Computed properties of MnNiF4 (Cmmm)

The starting structure is that of NiF2 (P4_2/mnm), with half of the Ni replaced by Mn in one ordered arrangement.

We optimised the atoms and lattice with plane-wave PBEsol in VASP, keeping the symmetry. We then ran all-electron PBE+U (FLEUR; U = 4.5 eV on Mn 3d (fully localised limit, J = 0), U = 6.5 eV on Ni 3d (fully localised limit, J = 0)) on the result. For comparison we relaxed it with the machine-learned potential PET-OMat-S.

Computing times, on virtual CPUs of a shared server
Method | k-points | One run
PBEsol (VASP) | 6×6×8 | not given
PBE+U (FLEUR) | 6×6×8 | 9.4 min on 2 CPUs
PET-OMat-S | n/a | under 1 s on 1 CPU
One run is the wall time to compute the 6-atom cell from scratch, at fixed geometry with those k-points, plus any analysis of its bands, orbitals and charges, which differs between methods.

The formation energy's elemental references include antiferromagnetic fcc Mn. Bulk MnNiF4 was computed with one antiparallel order, which can lower its symmetry. At its relaxed geometry under PBEsol, the parallel order ends about 145 meV per magnetic atom higher, and no other order was tried.

{"space_group": "Cmmm (No. 65)", "abc_angstrom": [6.673, 6.723, 3.147], "angles": [90, 90, 90], "sites": [["F", "4i", 0, 0.297, 0], ["F", "4h", 0.193, 0, 0.5], ["Mn", "2c", 0, 0.5, 0.5], ["Ni", "2a", 0, 0, 0]]}

Method | Band gap (eV) | Formation energy (eV/atom) | Spin moment per atom (μB) | Volume per atom (Å³)
PBEsol | 0.51 | −1.979 | 0.50 | 11.76
PBE+U | 3.16 | n/a | 0.50 | n/a
PET-OMat-S | n/a | n/a | n/a | 12.62

In PBEsol the valence edge is mainly Mn d and F p; the conduction edge is mainly Ni d. mBJ in the program VASP has no result, as it failed a test of convergence.

At 0 K, PBEsol finds no imaginary vibration at the zone centre.